Relaxed structures: HfPtSi

Films of HfPtSi with (001) faces were cut to different thicknesses. Each has the bulk's composition, and bare surfaces. The in-plane lattice was held at the bulk's, and all atoms relaxed.

The (001) surface of HfPtSi (Pnma), 3.8 Å film, relaxed in PBE (VASP):
6
Lattice="6.5877 0 0 0 3.9077 0 0 0 15.6841" pbc="T T F"
Si 5.124 0.977 6.712
Hf 3.078 2.931 6.761
Pt 1.004 0.977 7.713
Pt 5.584 2.931 7.971
Hf 3.51 0.977 8.923
Si 1.464 2.931 8.972

The (001) surface of HfPtSi (Pnma), 7.6 Å film, relaxed in PBE (VASP):
12
Lattice="6.5877 0 0 0 3.9077 0 0 0 19.4674" pbc="T T F"
Hf 3.085 2.931 6.673
Si 5.2 0.977 6.751
Pt 1.067 0.977 7.357
Pt 5.536 2.931 8.338
Si 1.447 2.931 8.814
Hf 3.429 0.977 9.133
Hf 0.135 0.977 10.334
Si 4.741 2.931 10.653
Pt 2.242 2.931 11.13
Pt 4.36 0.977 12.11
Si 1.906 0.977 12.716
Hf 6.379 2.931 12.795

The (001) surface of HfPtSi (Pnma), 11.3 Å film, relaxed in PBE (VASP):
18
Lattice="6.5877 0 0 0 3.9077 0 0 0 23.2507" pbc="T T F"
Si 5.227 0.977 6.747
Hf 3.13 2.931 6.659
Pt 1.095 0.977 7.377
Pt 5.558 2.931 8.323
Si 1.495 2.931 8.792
Hf 3.505 0.977 9.165
Hf 0.137 0.977 10.318
Si 4.869 2.931 10.689
Pt 2.349 2.931 11.109
Pt 4.239 0.977 12.142
Si 1.719 0.977 12.561
Hf 6.451 2.931 12.933
Hf 3.082 2.931 14.085
Si 5.092 0.977 14.459
Pt 1.029 0.977 14.928
Pt 5.492 2.931 15.874
Si 1.36 2.931 16.504
Hf 3.458 0.977 16.591

The (001) surface of HfPtSi (Pnma), 15.1 Å film, relaxed in PBE (VASP):
24
Lattice="6.5877 0 0 0 3.9077 0 0 0 27.034" pbc="T T F"
Hf 3.093 2.931 6.641
Si 5.216 0.977 6.742
Pt 1.085 0.977 7.355
Pt 5.538 2.931 8.335
Si 1.479 2.931 8.784
Hf 3.486 0.977 9.161
Hf 0.128 0.977 10.305
Si 4.853 2.931 10.689
Pt 2.315 2.931 11.101
Pt 4.23 0.977 12.11
Si 1.703 0.977 12.553
Hf 6.4 2.931 12.967
Hf 3.106 2.931 14.067
Si 4.997 0.977 14.481
Pt 0.936 0.977 14.924
Pt 5.609 2.931 15.933
Si 1.559 2.931 16.345
Hf 3.422 0.977 16.729
Hf 0.192 0.977 17.872
Si 4.773 2.931 18.25
Pt 2.245 2.931 18.699
Pt 4.379 0.977 19.678
Si 1.922 0.977 20.291
Hf 6.387 2.931 20.393
